Relaxed structures: GdNi2

The amount of Ca in GdNi2 was varied, by putting it in place of one Gd atom in cells of 24 and 12 atoms. In each cell the atoms and the lattice relaxed.

GdNi2 (Fd-3m), spin-polarized, relaxed in r2SCAN:
{"group": "Fd-3m", "origin": 2, "cell": {"a": 7.146}, "sites": [["Gd", "8a", 0.125, 0.125, 0.125], ["Ni", "16d", 0, 0, 0.5]]}

Ca substituting for Gd in GdNi2 (Fd-3m), 12.5% Ca, spin-polarized, relaxed in PBEsol:
{"group": "P-43m", "cell": {"a": 7.076}, "sites": [["Ca", "1b", 0.5, 0.5, 0.5], ["Gd", "3d", 0, 0, 0.5], ["Gd", "4e", 0.2533, 0.2533, 0.2533], ["Ni", "4e", 0.1244, 0.1244, 0.8756], ["Ni", "12i", 0.1227, 0.3735, 0.6265]]}

Ca substituting for Gd in GdNi2 (Fd-3m), 12.5% Ca, spin-polarized, relaxed in r2SCAN:
{"group": "P-43m", "cell": {"a": 7.142}, "sites": [["Ca", "1b", 0.5, 0.5, 0.5], ["Gd", "3d", 0, 0, 0.5], ["Gd", "4e", 0.2539, 0.2539, 0.2539], ["Ni", "4e", 0.1244, 0.1244, 0.8756], ["Ni", "12i", 0.1228, 0.3735, 0.6265]]}

Ca substituting for Gd in GdNi2 (Fd-3m), 12.5% Ca, spin-polarized, relaxed in HSE06:
{"group": "P-43m", "cell": {"a": 7.211}, "sites": [["Ca", "1b", 0.5, 0.5, 0.5], ["Gd", "3d", 0, 0, 0.5], ["Gd", "4e", 0.2552, 0.2552, 0.2552], ["Ni", "4e", 0.1243, 0.1243, 0.8757], ["Ni", "12i", 0.1225, 0.3732, 0.6268]]}

Ca substituting for Gd in GdNi2 (Fd-3m), 25% Ca, spin-polarized, relaxed in PBEsol:
{"group": "P-4m2", "cell": {"a": 5.002, "c": 7.071}, "sites": [["Ca", "1d", 0, 0, 0.5], ["Gd", "1b", 0.5, 0.5, 0], ["Gd", "2g", 0, 0.5, 0.7437], ["Ni", "4j", 0, 0.2517, 0.1222], ["Ni", "4k", 0.2515, 0.5, 0.3722]]}

Ca substituting for Gd in GdNi2 (Fd-3m), 25% Ca, spin-polarized, relaxed in r2SCAN:
{"group": "P-4m2", "cell": {"a": 5.048, "c": 7.133}, "sites": [["Ca", "1d", 0, 0, 0.5], ["Gd", "1b", 0.5, 0.5, 0], ["Gd", "2g", 0, 0.5, 0.7428], ["Ni", "4j", 0, 0.2518, 0.1223], ["Ni", "4k", 0.2513, 0.5, 0.3721]]}

Ca substituting for Gd in GdNi2 (Fd-3m), 25% Ca, spin-polarized, relaxed in HSE06:
{"group": "P-4m2", "cell": {"a": 5.1, "c": 7.187}, "sites": [["Ca", "1d", 0, 0, 0.5], ["Gd", "1b", 0.5, 0.5, 0], ["Gd", "2g", 0, 0.5, 0.7405], ["Ni", "4j", 0, 0.2521, 0.1219], ["Ni", "4k", 0.2518, 0.5, 0.3714]]}
